Relaxed structures: ZrSi2O6

In ZrSi2O6, one Si atom in 8 was replaced by Ge or In. All runs used one cell of 36 atoms, in which the atoms and the lattice relaxed.

ZrSi2O6 (C2/c), relaxed in r2SCAN:
{"group": "C2/c", "cell": {"a": 9.901, "b": 9.202, "c": 5.373, "beta": 109.2}, "sites": [["O", "8f", 0.1228, 0.0642, 0.1418], ["O", "8f", 0.1442, 0.4997, 0.4594], ["O", "8f", 0.1448, 0.2553, 0.7125], ["Si", "8f", 0.2011, 0.4208, 0.7432], ["Zr", "4e", 0, 0.1175, 0.75]]}

ZrSi2O6 (C2/c), relaxed in HISS:
{"group": "C2/c", "cell": {"a": 9.865, "b": 9.159, "c": 5.369, "beta": 109.11}, "sites": [["O", "8f", 0.1227, 0.0632, 0.1397], ["O", "8f", 0.1445, 0.256, 0.7163], ["O", "8f", 0.1462, 0.4993, 0.4631], ["Si", "8f", 0.2014, 0.4208, 0.746], ["Zr", "4e", 0, 0.1168, 0.75]]}

Ge substituting for Si in ZrSi2O6 (C2/c), 1 in 8, relaxed in r2SCAN:
36
Lattice="3.1807 -4.5938 5.097 3.211 4.6277 5.1086 -6.7535 -4.6266 5.1125" pbc="T T T"
O 0.086 0.62 3.288
O 0.229 -2.29 3.61
Zr -1.317 -1.083 3.834
Si 1.628 0.743 3.87
O -2.807 -2.381 3.959
O 2.155 2.26 4.043
O -3.288 -4.589 5.311
O 1.674 0.006 5.309
O -5.766 -5.198 5.832
O -0.814 -0.621 5.829
Ge -0.239 -5.345 6.318
Si -4.224 -5.326 6.419
Zr 2.764 -3.504 6.386
Si 0.732 -0.737 6.404
O 1.242 -2.259 6.548
O 1.404 -5.169 6.947
O 3.83 0.067 7.449
O -1.273 -4.62 7.508
O -4.189 -4.606 7.867
O 0.786 -0.036 7.856
O -1.684 0.587 8.389
O -1.602 -2.348 8.782
Si -1.123 -3.88 8.934
Si 3.9 0.803 8.882
Zr -3.104 -1.085 8.967
Si -0.133 0.727 8.955
O 0.422 -4.039 9.494
O 5.42 0.616 9.502
O 2.859 0.104 9.913
O -2.061 -4.591 10.047
O 2.482 -2.354 11.226
O -2.502 -6.843 11.327
Si -1.994 -5.324 11.481
Zr 0.946 -3.552 11.492
O -0.498 -2.219 11.679
O -0.451 -5.201 12.066

Ge substituting for Si in ZrSi2O6 (C2/c), 1 in 8, relaxed in PBEsol:
36
Lattice="3.1873 -4.5899 5.1162 3.2176 4.6236 5.1276 -6.7588 -4.6226 5.1264" pbc="T T T"
O 0.079 0.613 3.29
O 0.225 -2.282 3.653
Zr -1.316 -1.072 3.847
O -2.801 -2.371 3.945
Si 1.631 0.743 3.866
O 2.167 2.266 4.033
O -3.285 -4.568 5.32
O 1.685 0.022 5.321
O -5.778 -5.187 5.839
O -0.82 -0.615 5.839
Si -4.227 -5.32 6.421
Ge -0.233 -5.341 6.358
Zr 2.771 -3.51 6.41
Si 0.735 -0.736 6.408
O 1.254 -2.265 6.545
O 1.419 -5.157 6.982
O -1.282 -4.597 7.536
O 3.834 0.086 7.482
O -4.185 -4.617 7.884
O 0.797 -0.052 7.876
O -1.69 0.58 8.406
O -1.605 -2.338 8.838
Si 3.91 0.8 8.935
Si -1.118 -3.877 8.981
Zr -3.102 -1.074 8.995
Si -0.129 0.727 8.966
O 0.436 -4.043 9.536
O 5.439 0.607 9.55
O 2.857 0.083 9.951
O -2.064 -4.606 10.086
O 2.488 -2.363 11.293
O -2.504 -6.845 11.393
Si -1.989 -5.32 11.537
Zr 0.953 -3.559 11.53
O -0.484 -2.224 11.693
O -0.437 -5.19 12.118

Ge substituting for Si in ZrSi2O6 (C2/c), 1 in 8, relaxed in HSE06:
36
Lattice="3.1896 -4.5871 5.1119 3.2201 4.6213 5.1236 -6.7637 -4.6201 5.1219" pbc="T T T"
O 0.088 0.613 3.283
O 0.215 -2.297 3.645
Zr -1.318 -1.082 3.844
O -2.8 -2.383 3.948
Si 1.631 0.74 3.861
O 2.174 2.25 4.032
O -3.305 -4.573 5.306
O 1.668 0.018 5.307
O -5.777 -5.184 5.831
O -0.813 -0.614 5.83
Si -4.234 -5.317 6.414
Ge -0.232 -5.336 6.353
Zr 2.772 -3.497 6.405
Si 0.734 -0.732 6.403
O 1.262 -2.247 6.545
O 1.409 -5.152 6.98
O -1.255 -4.594 7.54
O 3.857 0.08 7.482
O -4.205 -4.61 7.867
O 0.779 -0.043 7.86
O -1.685 0.581 8.397
O -1.612 -2.349 8.831
Si 3.916 0.797 8.924
Si -1.116 -3.874 8.976
Zr -3.106 -1.085 8.988
Si -0.132 0.726 8.959
O 0.43 -4.038 9.533
O 5.436 0.61 9.543
O 2.887 0.08 9.951
O -2.045 -4.6 10.086
O 2.476 -2.343 11.287
O -2.513 -6.828 11.379
Si -1.987 -5.317 11.526
Zr 0.953 -3.546 11.522
O -0.483 -2.211 11.687
O -0.443 -5.189 12.11

Ge substituting for Si in ZrSi2O6 (C2/c), 1 in 8, relaxed in HISS:
36
Lattice="3.1704 -4.5724 5.0952 3.2004 4.6069 5.1074 -6.7295 -4.6049 5.1095" pbc="T T T"
O 0.09 0.606 3.276
O 0.215 -2.289 3.631
Zr -1.313 -1.069 3.832
O -2.789 -2.375 3.939
Si 1.626 0.739 3.855
O 2.157 2.243 4.02
O -3.289 -4.564 5.292
O 1.656 0.013 5.29
O -5.743 -5.163 5.819
O -0.807 -0.607 5.816
Ge -0.241 -5.319 6.328
Si -4.207 -5.302 6.403
Zr 2.754 -3.495 6.383
Si 0.733 -0.731 6.389
O 1.249 -2.24 6.526
O 1.389 -5.132 6.954
O -1.246 -4.582 7.518
O 3.833 0.075 7.459
O -4.187 -4.591 7.845
O 0.771 -0.038 7.836
O -1.674 0.574 8.377
O -1.605 -2.341 8.804
Si -1.12 -3.86 8.944
Si -0.129 0.725 8.939
Si 3.885 0.797 8.89
Zr -3.093 -1.073 8.963
O 0.419 -4.028 9.502
O 5.399 0.605 9.509
O 2.872 0.086 9.924
O -2.037 -4.581 10.056
O -2.502 -6.806 11.344
O 2.46 -2.332 11.252
Si -1.987 -5.301 11.487
Zr 0.944 -3.542 11.488
O -0.488 -2.204 11.655
O -0.451 -5.168 12.071

In substituting for Si in ZrSi2O6 (C2/c), 1 in 8, spin-polarized, relaxed in r2SCAN:
36
Lattice="3.1505 -4.5871 5.1501 3.2486 4.6907 5.1818 -6.8276 -4.6931 5.186" pbc="T T T"
O 0.08 0.696 3.374
O 0.354 -2.127 3.565
O -2.803 -2.463 3.907
Zr -1.37 -1.071 3.852
Si 1.623 0.778 3.943
O 2.198 2.284 4.153
O -3.305 -4.617 5.376
O 1.649 0.015 5.377
O -5.791 -5.223 5.901
O -0.853 -0.711 5.883
In -0.389 -5.386 6.265
Si -4.252 -5.339 6.513
Zr 2.743 -3.524 6.507
Si 0.694 -0.754 6.452
O 1.221 -2.275 6.575
O 1.483 -5.125 7.078
O 3.87 0.207 7.528
O -1.51 -4.67 7.756
O 0.738 -0.114 7.939
O -4.292 -4.614 7.964
O -1.694 0.555 8.52
Si 3.986 1.012 8.919
O -1.643 -2.37 8.992
Si -0.125 0.708 9.046
Si -1.225 -3.921 9.134
Zr -3.152 -1.096 9.143
O 0.33 -4.121 9.645
O 5.434 0.688 9.628
O 2.76 0.467 9.823
O -2.144 -4.606 10.281
O 2.449 -2.61 11.233
O -2.609 -6.861 11.566
Si -2.057 -5.37 11.692
Zr 0.887 -3.615 11.655
O -0.479 -2.17 11.849
O -0.521 -5.273 12.284

In substituting for Si in ZrSi2O6 (C2/c), 1 in 8, spin-polarized, relaxed in PBEsol:
36
Lattice="3.1549 -4.5881 5.1709 3.2559 4.6834 5.1936 -6.8281 -4.6971 5.1987" pbc="T T T"
O 0.07 0.694 3.375
O 0.348 -2.125 3.596
O -2.792 -2.457 3.899
Zr -1.359 -1.071 3.859
Si 1.622 0.783 3.937
O 2.208 2.294 4.142
O -3.304 -4.602 5.383
O 1.661 0.03 5.384
O -5.8 -5.22 5.908
O -0.857 -0.711 5.888
In -0.375 -5.401 6.301
Si -4.252 -5.34 6.515
Zr 2.745 -3.533 6.526
Si 0.699 -0.752 6.451
O 1.236 -2.278 6.567
O 1.495 -5.12 7.111
O 3.874 0.219 7.555
O -1.515 -4.669 7.78
O -4.284 -4.626 7.979
O 0.753 -0.134 7.954
O -1.695 0.539 8.531
O -1.649 -2.377 9.042
Si 3.981 0.999 8.976
Si -0.116 0.703 9.055
Si -1.217 -3.933 9.173
Zr -3.147 -1.09 9.163
O 0.344 -4.131 9.686
O 5.449 0.673 9.671
O 2.756 0.422 9.865
O -2.146 -4.638 10.312
O 2.474 -2.638 11.303
O -2.605 -6.879 11.629
Si -2.048 -5.38 11.746
Zr 0.897 -3.632 11.689
O -0.457 -2.182 11.858
O -0.502 -5.275 12.33

In substituting for Si in ZrSi2O6 (C2/c), 1 in 8, spin-polarized, relaxed in HISS:
36
Lattice="3.1853 -4.5224 5.1055 3.2728 4.7283 5.2365 -6.8085 -4.616 5.093" pbc="T T T"
O 0.11 0.701 3.361
O -2.796 -2.384 3.722
O 0.283 -2.176 3.673
Zr -1.327 -0.986 3.867
Si 1.652 0.814 3.923
O 2.241 2.303 4.14
O -3.33 -4.471 5.253
O 1.648 0.06 5.351
O -5.769 -5.112 5.799
O -0.836 -0.658 5.875
Si -4.228 -5.221 6.395
Si 0.71 -0.699 6.435
In -0.295 -5.463 6.466
Zr 2.799 -3.429 6.459
O 1.267 -2.2 6.556
O 1.579 -5.03 7.032
O -1.44 -4.417 7.646
O 3.925 0.247 7.58
O -4.278 -4.518 7.849
O 0.748 -0.023 7.901
O -1.674 0.671 8.45
Si 4.079 1.07 8.923
O -1.581 -2.208 9.005
Si -0.115 0.834 8.972
Si -1.184 -3.765 9.052
Zr -3.091 -0.991 9.107
O 0.37 -4.015 9.57
O 5.491 0.781 9.653
O 2.857 0.349 9.859
O -2.067 -4.456 10.214
O 2.462 -2.497 11.108
O -2.548 -6.699 11.476
Zr 0.91 -3.476 11.55
Si -1.996 -5.218 11.612
O -0.41 -1.998 11.781
O -0.471 -5.1 12.214
